V2MoCo9 (R3m)

The starting structure is Materials Project mp-1216772.

VASP relaxed the atoms and the lattice in PBE, with PBE PAW potentials (V_pv, Co, Mo_pv), a 520 eV cutoff, Gaussian smearing of 0.1 eV and 7×7×7 k-points along the computed cell's own vectors. The spins are collinear and spin–orbit coupling is left out, so no moment has an orbital part. An atom's moment is the part within a sphere round it, so the atoms' moments needn't add up to the cell's. In a test, a search of spin orders like the one below ended with antiparallel spins for three in four known antiferromagnets, and with parallel ones for seven in eight ferromagnets.

Computing times, on virtual CPUs of a shared Intel Xeon server
Method | k-points | Work | Runs | Total CPU time
PBE (VASP) | 7×7×7 | 1 cell of 12 atoms, relaxed | 6 | 19 h
A total includes any relaxation, mostly from another method's geometry, and further runs for band edges, spin states, other properties or references, whose cells and meshes can differ.

The PBE formation energy is against the pure elements, each relaxed by the same method, and has no fitted corrections. In a test on known compounds, such values lay typically 0.05 eV per atom from measured enthalpies, and over 0.18 in one case of ten. It doesn't show whether the crystal is stable against other compounds.

The crystal is trigonal (R3m). Its 12-atom cell in JSON:
{"lattice_angstrom": [[-5.0166, 0.0, 0.0], [2.5083, -4.3445, 0.0], [2.5083, 1.4482, 6.0772]], "species": ["V", "V", "Co", "Co", "Co", "Co", "Co", "Co", "Co", "Co", "Co", "Mo"], "fractional": [[0.4357, 0.2179, 0.6536], [0.0013, 0.0006, 0.0019], [0.4374, 0.7187, 0.6707], [0.952, 0.7187, 0.6707], [0.952, 0.2334, 0.6707], [0.5641, 0.282, 0.3322], [0.0502, 0.282, 0.3322], [0.0502, 0.7682, 0.3322], [0.4999, 0.4979, 0.9978], [0.4999, 0.002, 0.9978], [0.9958, 0.4979, 0.9978], [0.5615, 0.7808, 0.3423]]}

Spin moments in μB, in the same order of atoms:
PBE: −0.02 −0.02 0.01 0.01 0.01 0.01 0.01 0.01 0.02 0.02 0.02 −0.01

Net spin moment of the 12-atom cell: PBE gives 0.12 μB
Formation energy: PBE gives −0.131 eV/atom
Volume: PBE gives 11.04 Å³ per atom

In PBE the state given has no atom with a moment of 0.1 μB or more, and no gap or one of under 0.1 eV. Its spins started with sizes of 2.5 μB on V and 2.5 μB on Co. The crystal was first relaxed from a start with parallel spins, and two other patterns of signs were then tried at that geometry. The first state is the one given. The nearest other had antiparallel spins that cancel, and lay within 1 meV per atom of Co or V of it, above or below. So small a difference leaves the true order open. The relaxation kept the symmetry of the atoms and their starting spins. Any distortions of under 0.02 Å were then averaged out.